Relaxed structures: YZr2Pt9

One point defect at a time was put into YZr2Pt9: Pt vacancy (site 1 of 4); Pt vacancy (site 3 of 4). The perfect cell has 24 atoms. Its lattice was held, and the atoms relaxed.

YZr2Pt9 (P4/mmm), relaxed in r2SCAN+SOC:
{"group": "P4/mmm", "cell": {"a": 4.043, "c": 12.127}, "sites": [["Pt", "1c", 0.5, 0.5, 0], ["Pt", "2e", 0, 0.5, 0.5], ["Pt", "2h", 0.5, 0.5, 0.3368], ["Pt", "4i", 0, 0.5, 0.1738], ["Y", "1a", 0, 0, 0], ["Zr", "2g", 0, 0, 0.3334]]}

A neutral Pt vacancy (site 1 of 4) in YZr2Pt9 (P4/mmm), 24-atom cell, relaxed in r2SCAN:
{"group": "I4/mmm", "cell": {"a": 5.723, "c": 24.262}, "sites": [["Pt", "2b", 0, 0, 0.5], ["Pt", "4e", 0, 0, 0.1672], ["Pt", "4e", 0, 0, 0.3303], ["Pt", "8f", 0.25, 0.25, 0.25], ["Pt", "16m", 0.2493, 0.2493, 0.413], ["Y", "4c", 0, 0.5, 0], ["Zr", "8g", 0, 0.5, 0.1665]]}

A neutral Pt vacancy (site 1 of 4) in YZr2Pt9 (P4/mmm), 24-atom cell, relaxed in PBEsol:
{"group": "I4/mmm", "cell": {"a": 5.681, "c": 24.113}, "sites": [["Pt", "2b", 0, 0, 0.5], ["Pt", "4e", 0, 0, 0.1672], ["Pt", "4e", 0, 0, 0.3305], ["Pt", "8f", 0.25, 0.25, 0.25], ["Pt", "16m", 0.2493, 0.2493, 0.4132], ["Y", "4c", 0, 0.5, 0], ["Zr", "8g", 0, 0.5, 0.1665]]}

A neutral Pt vacancy (site 1 of 4) in YZr2Pt9 (P4/mmm), 24-atom cell, relaxed in r2SCAN+SOC:
{"group": "I4/mmm", "cell": {"a": 5.718, "c": 24.254}, "sites": [["Pt", "2b", 0, 0, 0.5], ["Pt", "4e", 0, 0, 0.1672], ["Pt", "4e", 0, 0, 0.3302], ["Pt", "8f", 0.25, 0.25, 0.25], ["Pt", "16m", 0.2492, 0.2492, 0.413], ["Y", "4c", 0, 0.5, 0], ["Zr", "8g", 0, 0.5, 0.1666]]}

A neutral Pt vacancy (site 3 of 4) in YZr2Pt9 (P4/mmm), 24-atom cell, relaxed in r2SCAN:
{"group": "I4mm", "cell": {"a": 5.723, "c": 24.262}, "sites": [["Pt", "2a", 0, 0, 0.0018], ["Pt", "2a", 0, 0, 0.3299], ["Pt", "2a", 0, 0, 0.4994], ["Pt", "2a", 0, 0, 0.6682], ["Pt", "2a", 0, 0, 0.8322], ["Pt", "8c", 0.247, 0.247, 0.0886], ["Pt", "8c", 0.2486, 0.2486, 0.2486], ["Pt", "8c", 0.2498, 0.2498, 0.4128], ["Y", "4b", 0, 0.5, 0.0007], ["Zr", "4b", 0, 0.5, 0.1668], ["Zr", "4b", 0, 0.5, 0.3326]]}

A neutral Pt vacancy (site 3 of 4) in YZr2Pt9 (P4/mmm), 24-atom cell, relaxed in PBEsol:
{"group": "I4mm", "cell": {"a": 5.681, "c": 24.113}, "sites": [["Pt", "2a", 0, 0, 0.0016], ["Pt", "2a", 0, 0, 0.3302], ["Pt", "2a", 0, 0, 0.4996], ["Pt", "2a", 0, 0, 0.6681], ["Pt", "2a", 0, 0, 0.8322], ["Pt", "8c", 0.2473, 0.2473, 0.0882], ["Pt", "8c", 0.2486, 0.2486, 0.2487], ["Pt", "8c", 0.2498, 0.2498, 0.4131], ["Y", "4b", 0, 0.5, 0.0007], ["Zr", "4b", 0, 0.5, 0.1667], ["Zr", "4b", 0, 0.5, 0.3326]]}

A neutral Pt vacancy (site 3 of 4) in YZr2Pt9 (P4/mmm), 24-atom cell, relaxed in r2SCAN+SOC:
{"group": "I4mm", "cell": {"a": 5.718, "c": 24.254}, "sites": [["Pt", "2a", 0, 0, 0.0018], ["Pt", "2a", 0, 0, 0.33], ["Pt", "2a", 0, 0, 0.4993], ["Pt", "2a", 0, 0, 0.6682], ["Pt", "2a", 0, 0, 0.8323], ["Pt", "8c", 0.2472, 0.2472, 0.0884], ["Pt", "8c", 0.2487, 0.2487, 0.2487], ["Pt", "8c", 0.2498, 0.2498, 0.4129], ["Y", "4b", 0, 0.5, 0.0007], ["Zr", "4b", 0, 0.5, 0.1668], ["Zr", "4b", 0, 0.5, 0.3326]]}
